Relaxed structures: MgHgZnTe3

Shear strain was applied to MgHgZnTe3 between [010] and [001]. The strain is the decrease of the right angle between them, in hundredths of a radian. Indices refer to the conventional cell of the ordered crystal (Imm2). On the tetragonal axes of the simpler crystal in which Mg and Zn aren't told apart, [001] is of the type <001> and [010] is of the type <100>. Only the atoms relaxed in the strained cells.

MgHgZnTe3 (Imm2), +1.8% shear strain between [010] and [001], relaxed in HSE06 (VASP):
{"group": "Cm", "cell": {"a": 19.66, "b": 4.507, "c": 4.519, "beta": 102.26}, "sites": [["Hg", "2a", 0.3365, 0, 0.3425], ["Mg", "2a", 0.1631, 0.5, 0.665], ["Te", "2a", 0.0773, 0, 0.5728], ["Te", "2a", 0.2474, 0.5, 0.245], ["Te", "2a", 0.4247, 0, 0.9244], ["Zn", "2a", 0.0009, 0, 0.0002]]}

MgHgZnTe3 (Imm2), +1.8% shear strain between [010] and [001], relaxed in PBEsol (VASP):
{"group": "Cm", "cell": {"a": 19.517, "b": 4.47, "c": 4.489, "beta": 102.26}, "sites": [["Hg", "2a", 0.3373, 0, 0.3437], ["Mg", "2a", 0.1629, 0.5, 0.6653], ["Te", "2a", 0.0759, 0, 0.5704], ["Te", "2a", 0.248, 0.5, 0.2459], ["Te", "2a", 0.4254, 0, 0.9253], ["Zn", "2a", 0.0006, 0, 0.9993]]}

MgHgZnTe3 (Imm2), +1.8% shear strain between [010] and [001], relaxed in r2SCAN (VASP):
{"group": "Cm", "cell": {"a": 19.644, "b": 4.5, "c": 4.517, "beta": 102.26}, "sites": [["Hg", "2a", 0.337, 0, 0.344], ["Mg", "2a", 0.1628, 0.5, 0.6639], ["Te", "2a", 0.0768, 0, 0.5722], ["Te", "2a", 0.247, 0.5, 0.2437], ["Te", "2a", 0.4256, 0, 0.9259], ["Zn", "2a", 0.0008, 0, 0.0003]]}

MgHgZnTe3 (Imm2), +3.6% shear strain between [010] and [001], relaxed in HSE06 (VASP):
{"group": "Cm", "cell": {"a": 19.583, "b": 4.507, "c": 4.52, "beta": 101.27}, "sites": [["Hg", "2a", 0.3365, 0, 0.3488], ["Mg", "2a", 0.1631, 0.5, 0.6671], ["Te", "2a", 0.0774, 0, 0.5679], ["Te", "2a", 0.2475, 0.5, 0.243], ["Te", "2a", 0.4247, 0, 0.9243], ["Zn", "2a", 0.0008, 0, 0.9989]]}

MgHgZnTe3 (Imm2), +3.6% shear strain between [010] and [001], relaxed in PBEsol (VASP):
{"group": "Cm", "cell": {"a": 19.44, "b": 4.47, "c": 4.489, "beta": 101.28}, "sites": [["Hg", "2a", 0.3372, 0, 0.3499], ["Mg", "2a", 0.1628, 0.5, 0.6681], ["Te", "2a", 0.0759, 0, 0.5649], ["Te", "2a", 0.2481, 0.5, 0.2441], ["Te", "2a", 0.4253, 0, 0.9252], ["Zn", "2a", 0.0006, 0, 0.9979]]}

MgHgZnTe3 (Imm2), +3.6% shear strain between [010] and [001], relaxed in r2SCAN (VASP):
{"group": "Cm", "cell": {"a": 19.567, "b": 4.5, "c": 4.517, "beta": 101.28}, "sites": [["Hg", "2a", 0.3369, 0, 0.352], ["Mg", "2a", 0.1628, 0.5, 0.6652], ["Te", "2a", 0.0768, 0, 0.5667], ["Te", "2a", 0.2471, 0.5, 0.2407], ["Te", "2a", 0.4255, 0, 0.9269], ["Zn", "2a", 0.0008, 0, 0.9983]]}

MgHgZnTe3 (Imm2), +5.4% shear strain between [010] and [001], relaxed in HSE06 (VASP):
{"group": "Cm", "cell": {"a": 19.507, "b": 4.507, "c": 4.521, "beta": 100.29}, "sites": [["Hg", "2a", 0.3364, 0, 0.3543], ["Mg", "2a", 0.163, 0.5, 0.6692], ["Te", "2a", 0.0775, 0, 0.5634], ["Te", "2a", 0.2476, 0.5, 0.241], ["Te", "2a", 0.4247, 0, 0.9239], ["Zn", "2a", 0.0008, 0, 0.9982]]}

MgHgZnTe3 (Imm2), +5.4% shear strain between [010] and [001], relaxed in PBEsol (VASP):
{"group": "Cm", "cell": {"a": 19.365, "b": 4.47, "c": 4.49, "beta": 100.29}, "sites": [["Hg", "2a", 0.3371, 0, 0.3571], ["Mg", "2a", 0.1628, 0.5, 0.6705], ["Te", "2a", 0.0761, 0, 0.559], ["Te", "2a", 0.2482, 0.5, 0.2422], ["Te", "2a", 0.4253, 0, 0.9256], ["Zn", "2a", 0.0006, 0, 0.9957]]}

MgHgZnTe3 (Imm2), +5.4% shear strain between [010] and [001], relaxed in r2SCAN (VASP):
{"group": "Cm", "cell": {"a": 19.491, "b": 4.5, "c": 4.518, "beta": 100.29}, "sites": [["Hg", "2a", 0.3368, 0, 0.359], ["Mg", "2a", 0.1628, 0.5, 0.6659], ["Te", "2a", 0.0769, 0, 0.5624], ["Te", "2a", 0.2473, 0.5, 0.2373], ["Te", "2a", 0.4255, 0, 0.9273], ["Zn", "2a", 0.0008, 0, 0.9981]]}
